Computed properties of Mn2PdNi9 (P4/mmm)

The starting structure is a calculated one from the Alexandria database (agm005864695).

How was it computed?
The geometry is from PBEsol (our DFT code, 420 eV cutoff) under symmetry constraints. Single-point runs followed with r2SCAN (VASP) and TM (VASP). Values from the machine-learned potential SevenNet-l3i5 follow a separate relaxation.

Computing times, on virtual CPUs of a shared AMD EPYC server
Method | k-points | One run
PBEsol (our DFT code) | 9×9×3 | 50 s on 2 CPUs
r2SCAN (VASP) | 9×9×3 | not given
TM (VASP) | 9×9×3 | not given
SevenNet-l3i5 | n/a | under 1 s on 1 CPU
One run is the wall time to compute the 12-atom cell from scratch, at fixed geometry with those k-points, plus any analysis of its bands, orbitals and charges, which differs between methods.

The formation energy's elemental references include antiferromagnetic fcc Mn. TM is Tao and Mo's meta-GGA, which comes from an expansion of the density matrix. The density of states is a broadened average over interpolated bands, and can be 20% or more from the value at the Fermi level itself. The spins were started parallel, and another order may lie lower.

Where are the atoms?
data_Mn2PdNi9
_symmetry_space_group_name_H-M 'P4/mmm'
_symmetry_Int_Tables_number 123
_cell_length_a 3.535
_cell_length_b 3.535
_cell_length_c 10.61
_cell_angle_alpha 90
_cell_angle_beta 90
_cell_angle_gamma 90
loop_
_atom_site_label
_atom_site_fract_x
_atom_site_fract_y
_atom_site_fract_z
Mn1 0 0 0.3363
Ni1 0.5 0.5 0
Ni2 0 0.5 0.5
Ni3 0.5 0.5 0.3363
Ni4 0 0.5 0.1731
Pd1 0 0 0

What does the calculation predict?
Property | Method and value
Formation energy (eV/atom) | PBEsol gives −0.036, SevenNet-l3i5 gives −0.051
Bulk modulus (GPa) | PBEsol gives 203, SevenNet-l3i5 gives 172
Density of states within 0.4 eV of E_F (states/eV per atom) | PBEsol gives 1.31, r2SCAN gives 0.80, TM gives 1.05
Shear modulus (GPa) | PBEsol gives 98, SevenNet-l3i5 gives 66

What is known of its stability?
At 0 K, PBEsol finds no imaginary vibration at the zone centre.